Crystal record: Zn8SeS3Te4 (C2)

This crystal was derived from Hg2SeTe (I-42d) by replacing 75% of the Se by S in an ordered pattern, then replacing Hg by Zn.

How was it computed?
r2SCAN: meta-GGA DFT (VASP), gave the structure
HSE06: hybrid DFT (VASP), at the r2SCAN geometry
PBEsol: plane-wave DFT (VASP), relaxed for itself

Computing times, on virtual CPUs of a shared Intel Xeon server
Method | k-points | One run
r2SCAN (VASP) | 4×4×3 | not given
r2SCAN (GPAW) | 4×4×3 | 29 min on 8 CPUs
PBEsol (VASP) | 4×4×3 | not given
r2SCAN-L (VASP) | 4×4×3 | not given
r2SCANh (VASP) | 2×2×2 | not given
HSE06 (VASP) | 2×2×2 | not given
One run is the wall time to compute the 16-atom cell from scratch, at fixed geometry with those k-points, plus any analysis of its bands, orbitals and charges, which differs between methods. Semilocal runs correct the energies, forces and stresses of HSE06 (VASP) for a coarse k-mesh, and a single run's time leaves them out.

Spin-orbit coupling is left out of the properties listed below, though the crystal holds Te. The formation energy's elemental references include the S8 molecule. The HSE06 k-mesh is coarse, which can put its gap about 0.1 eV off.

What does the calculation predict?
Method | Band gap (eV) | Formation energy (eV/atom) | Volume per atom (Å³) | Harmonic-mean electron mass (m_e)
r2SCAN | 1.91 | −0.723 | 24.13 | 0.139
HSE06 | 2.42 | n/a | n/a | 0.146
PBEsol | 1.34 | −0.558 | 23.67 | 0.110

In r2SCAN the gap is direct; the conduction edge is mainly Zn s and Te s.

What is known of its stability?
At 0 K, the machine-learned potential PET-OMat-S finds no imaginary vibration at the zone centre.

Where are the atoms?
The crystal is monoclinic (C2). Its primitive cell in extended XYZ format, in Å:
16
Lattice="-2.8924 2.8924 -5.7701 2.8924 -2.8924 -5.7701 -5.7831 -5.7832 0" pbc="T T T"
S -5.753 -2.873 -2.884
S -0.03 -2.91 -2.884
S -2.892 -2.892 -11.538
Se 0 0 -5.771
Te -2.888 -5.776 -2.885
Te -2.895 -0.008 -2.885
Te 0 0 0
Te -2.892 -2.892 -5.769
Zn -4.284 -4.524 -7.256
Zn -1.45 -1.676 -1.436
Zn -4.554 -1.442 -4.344
Zn 1.245 -1.502 -4.275
Zn -4.333 -4.108 -1.436
Zn -1.499 -1.259 -7.256
Zn -7.028 -4.281 -4.275
Zn -1.229 -4.341 -4.344